Relaxed structures: CuAsTe3

In CuAsTe3, every As atom was replaced by P, Sb or Bi. Each began in the structure of CuAsTe3, and the atoms and the lattice relaxed within its symmetry.

CuAsTe3 (Cmc21), relaxed in vdW-DF3-opt2 (Quantum ESPRESSO):
{"group": "Cmc2_1", "cell": {"a": 4.257, "b": 18.892, "c": 7.038}, "sites": [["As", "4a", 0, 0.3372, 0.9666], ["Cu", "4a", 0, 0.0559, 0.0003], ["Te", "4a", 0, 0.0694, 0.3625], ["Te", "4a", 0, 0.266, 0.5997], ["Te", "4a", 0, 0.3873, 0.3659]]}

CuAsTe3 (Cmc21), relaxed in HSE06 (our DFT code):
{"group": "Cmc2_1", "cell": {"a": 4.259, "b": 18.827, "c": 7.026}, "sites": [["As", "4a", 0, 0.3371, 0.9637], ["Cu", "4a", 0, 0.0553, 0.0011], ["Te", "4a", 0, 0.0723, 0.3659], ["Te", "4a", 0, 0.2686, 0.5982], ["Te", "4a", 0, 0.3861, 0.3661]]}

CuAsTe3 (Cmc21), relaxed in LDA (CP2K):
{"group": "Cmc2_1", "cell": {"a": 4.204, "b": 18.66, "c": 6.933}, "sites": [["As", "4a", 0, 0.3372, 0.9689], ["Cu", "4a", 0, 0.056, 0.9983], ["Te", "4a", 0, 0.0691, 0.3616], ["Te", "4a", 0, 0.2649, 0.6004], ["Te", "4a", 0, 0.3875, 0.3659]]}

CuPTe3 (Cmc21), unstable to distortion according to a learned potential, relaxed in HSE06 (our DFT code):
{"group": "Cmc2_1", "cell": {"a": 4.169, "b": 18.445, "c": 6.91}, "sites": [["Cu", "4a", 0, 0.054, 0.4986], ["P", "4a", 0, 0.3353, 0.5387], ["Te", "4a", 0, 0.0768, 0.1311], ["Te", "4a", 0, 0.2675, 0.8951], ["Te", "4a", 0, 0.3847, 0.1415]]}

CuPTe3 (Cmc21), unstable to distortion according to a learned potential, relaxed in LDA (CP2K):
{"group": "Cmc2_1", "cell": {"a": 4.132, "b": 18.295, "c": 6.824}, "sites": [["Cu", "4a", 0, 0.0554, 0.9982], ["P", "4a", 0, 0.3352, 0.969], ["Te", "4a", 0, 0.0731, 0.3649], ["Te", "4a", 0, 0.2629, 0.6057], ["Te", "4a", 0, 0.3859, 0.3572]]}

CuSbTe3 (Cmc21), relaxed in r2SCAN (VASP):
{"group": "Cmc2_1", "cell": {"a": 4.353, "b": 19.612, "c": 7.326}, "sites": [["Cu", "4a", 0, 0.0555, 0.4992], ["Sb", "4a", 0, 0.341, 0.5343], ["Te", "4a", 0, 0.0627, 0.1472], ["Te", "4a", 0, 0.2722, 0.9061], ["Te", "4a", 0, 0.3901, 0.1182]]}

CuSbTe3 (Cmc21), relaxed in HSE06 (our DFT code):
{"group": "Cmc2_1", "cell": {"a": 4.372, "b": 19.513, "c": 7.344}, "sites": [["Cu", "4a", 0, 0.0557, 0.0014], ["Sb", "4a", 0, 0.3404, 0.9635], ["Te", "4a", 0, 0.0653, 0.3555], ["Te", "4a", 0, 0.2733, 0.5944], ["Te", "4a", 0, 0.3887, 0.3802]]}

CuSbTe3 (Cmc21), relaxed in LDA (CP2K):
{"group": "Cmc2_1", "cell": {"a": 4.3, "b": 19.315, "c": 7.225}, "sites": [["Cu", "4a", 0, 0.0572, 0.9982], ["Sb", "4a", 0, 0.3411, 0.9704], ["Te", "4a", 0, 0.061, 0.3497], ["Te", "4a", 0, 0.2681, 0.5972], ["Te", "4a", 0, 0.3891, 0.3795]]}

CuBiTe3 (Cmc21), relaxed in vdW-DF3-opt2 (Quantum ESPRESSO):
{"group": "Cmc2_1", "cell": {"a": 4.422, "b": 19.723, "c": 7.385}, "sites": [["Bi", "4a", 0, 0.3426, 0.9708], ["Cu", "4a", 0, 0.0575, 0.9974], ["Te", "4a", 0, 0.0595, 0.3475], ["Te", "4a", 0, 0.269, 0.594], ["Te", "4a", 0, 0.3889, 0.3853]]}

CuBiTe3 (Cmc21), relaxed in r2SCAN (VASP):
{"group": "Cmc2_1", "cell": {"a": 4.433, "b": 19.784, "c": 7.384}, "sites": [["Bi", "4a", 0, 0.3425, 0.9692], ["Cu", "4a", 0, 0.0562, 0.9991], ["Te", "4a", 0, 0.0604, 0.3495], ["Te", "4a", 0, 0.2716, 0.5901], ["Te", "4a", 0, 0.3903, 0.3871]]}

CuBiTe3 (Cmc21), relaxed in LDA (CP2K):
{"group": "Cmc2_1", "cell": {"a": 4.37, "b": 19.473, "c": 7.294}, "sites": [["Bi", "4a", 0, 0.3424, 0.9722], ["Cu", "4a", 0, 0.0575, 0.9966], ["Te", "4a", 0, 0.0592, 0.3459], ["Te", "4a", 0, 0.2687, 0.5944], ["Te", "4a", 0, 0.3898, 0.3859]]}

CuPTe3 (Cmc21), held on the lattice of CuAsTe3, relaxed in PBEsol (our DFT code):
{"group": "Cmc2_1", "cell": {"a": 4.226, "b": 18.616, "c": 6.933}, "sites": [["Cu", "4a", 0, 0.0547, 0.9988], ["P", "4a", 0, 0.3359, 0.9622], ["Te", "4a", 0, 0.0741, 0.365], ["Te", "4a", 0, 0.2657, 0.6054], ["Te", "4a", 0, 0.3865, 0.3636]]}

CuPTe3 (Cmc21), held on the lattice of CuAsTe3, relaxed in r2SCAN (VASP):
{"group": "Cmc2_1", "cell": {"a": 4.257, "b": 18.914, "c": 7.034}, "sites": [["Cu", "4a", 0, 0.0508, 0.012], ["P", "4a", 0, 0.3424, 0.9275], ["Te", "4a", 0, 0.0722, 0.368], ["Te", "4a", 0, 0.2793, 0.613], ["Te", "4a", 0, 0.395, 0.3745]]}

CuPTe3 (Cmc21), held on the lattice of CuAsTe3, relaxed in HSE06 (our DFT code):
{"group": "Cmc2_1", "cell": {"a": 4.266, "b": 18.835, "c": 7.01}, "sites": [["Cu", "4a", 0, 0.051, 0.012], ["P", "4a", 0, 0.34, 0.9298], ["Te", "4a", 0, 0.0754, 0.371], ["Te", "4a", 0, 0.2788, 0.6096], ["Te", "4a", 0, 0.3939, 0.3726]]}

CuPTe3 (Cmc21), held on the lattice of CuAsTe3, relaxed in LDA (CP2K):
{"group": "Cmc2_1", "cell": {"a": 4.21, "b": 18.668, "c": 6.918}, "sites": [["Cu", "4a", 0, 0.055, 0.5023], ["P", "4a", 0, 0.336, 0.5329], ["Te", "4a", 0, 0.073, 0.1352], ["Te", "4a", 0, 0.2642, 0.8965], ["Te", "4a", 0, 0.3864, 0.1381]]}
